Relaxed structures: SbInO3

In SbInO3, every In atom was replaced by Fe or Ga. Each began in the structure of SbInO3, and the atoms and the lattice relaxed within its symmetry.

SbFeO3 (Pnma), spin-polarized, not the ground state, relaxed in PBEsol (VASP) (doubtful):
{"group": "Pnma", "cell": {"a": 5.7, "b": 7.309, "c": 5.362}, "sites": [["Fe", "4a", 0, 0, 0], ["O", "4c", 0.0328, 0.75, 0.1267], ["O", "8d", 0.2036, 0.5472, 0.6372], ["Sb", "4c", 0.0382, 0.25, 0.4923]]}

SbGaO3 (Pnma), unstable to distortion according to a learned potential, relaxed in PBEsol (VASP):
{"group": "Pnma", "cell": {"a": 5.661, "b": 7.617, "c": 5.26}, "sites": [["Ga", "4a", 0, 0, 0], ["O", "4c", 0.026, 0.75, 0.1149], ["O", "8d", 0.1904, 0.5455, 0.672], ["Sb", "4c", 0.0416, 0.25, 0.491]]}

SbGaO3 (Pnma), held on the lattice of SbInO3, relaxed in r2SCAN (VASP):
{"group": "Pnma", "cell": {"a": 6.159, "b": 8.001, "c": 5.471}, "sites": [["Ga", "4a", 0, 0, 0], ["O", "4c", 0.048, 0.75, 0.1355], ["O", "8d", 0.2219, 0.5583, 0.6123], ["Sb", "4c", 0.0255, 0.75, 0.5043]]}

SbGaO3 (Pnma), held on the lattice of SbInO3, relaxed in PBEsol (VASP):
{"group": "Pnma", "cell": {"a": 6.115, "b": 7.939, "c": 5.478}, "sites": [["Ga", "4a", 0, 0, 0], ["O", "4c", 0.0462, 0.75, 0.1321], ["O", "8d", 0.2171, 0.5564, 0.6205], ["Sb", "4c", 0.0142, 0.75, 0.5044]]}
